Relaxed structures: HgZn5S3Se3

In HgZn5S3Se3, one S atom in 9 (next to 3 Hg and 1 Zn) was replaced by P, As or Sb. All runs used one cell of 36 atoms, in which the atoms and the lattice relaxed.

HgZn5S3Se3 (P3m1), relaxed in PBE (VASP):
{"group": "P3m1", "cell": {"a": 4.013, "c": 19.749}, "sites": [["Hg", "1c", "2/3", "1/3", 0.3289], ["S", "1a", 0, 0, 0.3829], ["S", "1a", 0, 0, 0.875], ["S", "1c", "2/3", "1/3", 0.1988], ["Se", "1b", "1/3", "2/3", 0.0378], ["Se", "1b", "1/3", "2/3", 0.5448], ["Se", "1c", "2/3", "1/3", 0.7135], ["Zn", "1a", 0, 0, 0.5014], ["Zn", "1a", 0, 0, 0.9942], ["Zn", "1b", "1/3", "2/3", 0.1635], ["Zn", "1b", "1/3", "2/3", 0.6702], ["Zn", "1c", "2/3", "1/3", 0.8391]]}

P substituting for S (next to 3 Hg and 1 Zn) in HgZn5S3Se3 (P3m1), 1 in 9, relaxed in PBE (VASP):
{"group": "P31m", "cell": {"a": 6.939, "c": 19.796}, "sites": [["Hg", "3c", 0, 0.3136, 0.6706], ["P", "1a", 0, 0, 0.6135], ["S", "1a", 0, 0, 0.1251], ["S", "2b", "1/3", "2/3", 0.1251], ["S", "2b", "1/3", "2/3", 0.6195], ["S", "3c", 0, 0.3352, 0.8015], ["Se", "3c", 0, 0.3323, 0.2863], ["Se", "3c", 0, 0.6637, 0.4546], ["Se", "3c", 0, 0.6668, 0.9624], ["Zn", "1a", 0, 0, 0.0059], ["Zn", "1a", 0, 0, 0.4958], ["Zn", "2b", "1/3", "2/3", 0.0058], ["Zn", "2b", "1/3", "2/3", 0.501], ["Zn", "3c", 0, 0.3332, 0.1607], ["Zn", "3c", 0, 0.6652, 0.3295], ["Zn", "3c", 0, 0.6681, 0.8367]]}

As substituting for S (next to 3 Hg and 1 Zn) in HgZn5S3Se3 (P3m1), 1 in 9, relaxed in PBE (VASP):
{"group": "P31m", "cell": {"a": 6.946, "c": 19.897}, "sites": [["As", "1a", 0, 0, 0.6114], ["Hg", "3c", 0, 0.3215, 0.6734], ["S", "1a", 0, 0, 0.125], ["S", "2b", "1/3", "2/3", 0.1251], ["S", "2b", "1/3", "2/3", 0.6187], ["S", "3c", 0, 0.3357, 0.8032], ["Se", "3c", 0, 0.3316, 0.2855], ["Se", "3c", 0, 0.6612, 0.453], ["Se", "3c", 0, 0.6669, 0.9632], ["Zn", "1a", 0, 0, 0.0066], ["Zn", "1a", 0, 0, 0.4893], ["Zn", "2b", "1/3", "2/3", 0.0064], ["Zn", "2b", "1/3", "2/3", 0.5005], ["Zn", "3c", 0, 0.3331, 0.1605], ["Zn", "3c", 0, 0.6641, 0.3285], ["Zn", "3c", 0, 0.6681, 0.8381]]}

Sb substituting for S (next to 3 Hg and 1 Zn) in HgZn5S3Se3 (P3m1), 1 in 9, spin-polarized, relaxed in PBE (VASP):
{"group": "P31m", "cell": {"a": 6.956, "c": 20.079}, "sites": [["Hg", "3c", 0, 0.3338, 0.6779], ["S", "1a", 0, 0, 0.125], ["S", "2b", "1/3", "2/3", 0.125], ["S", "2b", "1/3", "2/3", 0.6169], ["S", "3c", 0, 0.3372, 0.8063], ["Sb", "1a", 0, 0, 0.6093], ["Se", "3c", 0, 0.3304, 0.2838], ["Se", "3c", 0, 0.6579, 0.4498], ["Se", "3c", 0, 0.6673, 0.9648], ["Zn", "1a", 0, 0, 0.0079], ["Zn", "1a", 0, 0, 0.4799], ["Zn", "2b", "1/3", "2/3", 0.0075], ["Zn", "2b", "1/3", "2/3", 0.4994], ["Zn", "3c", 0, 0.333, 0.1601], ["Zn", "3c", 0, 0.6621, 0.3263], ["Zn", "3c", 0, 0.6685, 0.841]]}
